Trigonal PdInSb from first principles

This crystal was derived from AuInSb (P3m1) by replacing Au by Pd.

Method
Our DFT code relaxed the cell in r2SCAN, with our DFT code's soft PAW datasets, plane waves to 500 eV, Gaussian smearing of 0.1 eV. A copy was also relaxed with PBEsol (our DFT code).

Computing times, on virtual CPUs of a shared Intel Xeon server
Method | k-points | One run
r2SCAN (our DFT code) | 10×10×8 | 72 s on 1 CPU
r2SCAN (VASP) | 10×10×8 | not given
PBEsol (our DFT code) | 10×10×8 | 56 s on 1 CPU
MS2 (GPAW) | 10×10×8 | not given
OFR2 (VASP) | 10×10×8 | not given
HSE06 (our DFT code) | 8×8×7 | 2.3 min on 2 CPUs
HSEsol+SOC (our DFT code) | 8×8×7 | 5.1 min on 8 CPUs
One run is the wall time to compute the 3-atom cell from scratch, at fixed geometry with those k-points, plus any analysis of its bands, orbitals and charges, which differs between methods.

The cell's proportions changed by 58% as it relaxed. A machine-learned potential finds that this structure, once disturbed, distorts and gains at least 40 meV per atom. The plasma energy is the unscreened one, from the bands' slopes on the Fermi surface, which was sampled on a fine grid of its own, and not on the k-mesh. It is not the plasmon's energy, which is shifted by transitions between bands. Among metals that have been measured, Drude fits to optical data mostly come within 10% of such values for simple and noble metals. They are up to about 40% lower for transition metals and their compounds, and lower still for strongly correlated ones. The mean over directions is a root mean square. The product ρλ of resistivity and mean free path follows from the Fermi surface alone, which was sampled on a fine grid of its own, and not on the k-mesh. It assumes one mean free path λ for all electrons, and gives neither ρ nor λ by itself. The smaller it is, the less resistivity a thin film's or wire's surfaces add. As a guide to real films it is rough: among metals that have been measured, fits to resistivity against thickness match it for some, and are larger for most, at times tenfold. The mean over directions is a harmonic one, and can be far from the value in any one direction: here the values in the basal plane and along c differ by a factor of up to 1.9.

Structure
data_PdInSb
_symmetry_space_group_name_H-M 'P3m1'
_symmetry_Int_Tables_number 156
_cell_length_a 3.57
_cell_length_b 3.57
_cell_length_c 6.07
_cell_angle_alpha 90
_cell_angle_beta 90
_cell_angle_gamma 120
loop_
_atom_site_label
_atom_site_fract_x
_atom_site_fract_y
_atom_site_fract_z
In1 0.3333 0.6667 0.3128
Sb1 0.6667 0.3333 0.7251
Pd1 0 0 0.0083

Properties
Property | r2SCAN | PBEsol
Formation energy (eV/atom) | −0.245 | −0.250
Volume per atom (Å³) | 22.34 | 21.54
Drude plasma energy (mean over directions), in eV | 7.37 | 7.28
Resistivity times mean free path, ρλ (mean over directions), in 10⁻¹⁶ Ω m² | 9.63 | 9.62

It has no band gap in r2SCAN. It has none in HSE06 or HSEsol+SOC either.

Stability
At 0 K, PBEsol finds no imaginary vibration at the zone centre, though the machine-learned potential SevenNet-l3i5 finds it unstable, with imaginary vibration in a supercell of 24 atoms (down to 55i cm⁻¹).